Relaxed structures: Zr3CN2

One point defect at a time was put into Zr3CN2: N vacancy (site 3 of 3); Zr vacancy (next to 2 C and 4 N); N interstitial. The perfect cell has 24 atoms. Its lattice was held, and the atoms relaxed.

A neutral N vacancy (site 3 of 3) in Zr3CN2 (P-1), 24-atom cell, relaxed in PBE:
23
Lattice="-0.0019 6.5565 0.0004 -5.6831 3.2766 -0.0022 2.8313 -1.6389 8.0205" pbc="T T T"
N 0 1.639 0
N -0.001 4.917 0
N -2.843 6.556 -0.001
Zr -0.961 6.555 1.341
Zr -0.904 3.274 1.372
Zr -3.81 4.955 1.367
Zr -3.812 8.145 1.362
N -4.74 3.282 2.646
N -4.741 6.549 2.62
C -1.902 1.64 2.66
C -1.905 4.917 2.656
Zr -0.021 1.633 4.022
Zr -2.832 3.283 3.996
Zr -0.024 4.923 4.01
Zr -2.831 6.549 4.009
N 1.887 1.634 5.372
C -0.95 3.276 5.359
N 1.886 4.923 5.399
C -0.949 6.556 5.363
Zr -1.948 1.642 6.646
Zr 0.957 -0.039 6.651
Zr 0.957 3.327 6.657
Zr -1.893 4.918 6.678

A neutral Zr vacancy (next to 2 C and 4 N) in Zr3CN2 (P-1), 24-atom cell, relaxed in PBE:
23
Lattice="-0.0019 6.5565 0.0004 -5.6831 3.2766 -0.0022 2.8313 -1.6389 8.0205" pbc="T T T"
N -2.847 6.556 0.014
Zr -3.783 4.922 1.352
Zr -0.959 6.556 1.353
Zr -3.785 8.187 1.352
N -4.738 3.276 2.633
C -1.938 1.585 2.704
C -1.94 4.968 2.709
N -4.641 6.554 2.722
Zr -0.029 1.666 3.946
Zr -2.809 3.28 3.935
Zr -0.024 4.893 3.959
Zr -2.841 6.55 4.026
C -0.936 3.292 5.343
N 1.877 1.637 5.418
N 1.865 4.919 5.385
C -0.921 6.543 5.361
Zr -1.908 1.642 6.642
Zr 0.938 0.034 6.745
Zr -1.925 4.912 6.734
Zr 0.932 3.243 6.754
N -0.1 1.638 7.939
N -2.81 3.204 7.929
N -2.81 6.632 7.938

A neutral N interstitial in Zr3CN2 (P-1), 24-atom cell, relaxed in PBE:
25
Lattice="-0.0019 6.5565 0.0004 -5.6831 3.2766 -0.0022 2.8313 -1.6389 8.0205" pbc="T T T"
N -2.807 3.279 0.002
N -2.818 6.554 0.005
N -5.65 8.188 0.007
Zr -3.757 4.916 1.331
Zr -0.957 6.568 1.317
Zr -3.743 8.192 1.304
Zr -0.923 3.27 1.353
N -4.707 6.558 2.449
N -4.729 3.275 2.619
C -1.917 1.61 2.661
C -1.92 4.943 2.653
Zr -0.046 1.529 3.936
Zr -0.046 5.029 3.93
Zr -2.827 3.276 3.983
Zr -2.949 6.554 4.029
N 0.41 3.283 4.878
C -0.925 3.272 5.349
C -0.964 6.556 5.342
N -3.661 4.775 5.433
N -3.658 8.341 5.433
Zr 0.988 0.001 6.653
Zr -1.873 1.618 6.68
Zr -1.871 4.933 6.685
Zr 0.999 3.276 6.824
N -2.825 3.283 8.005
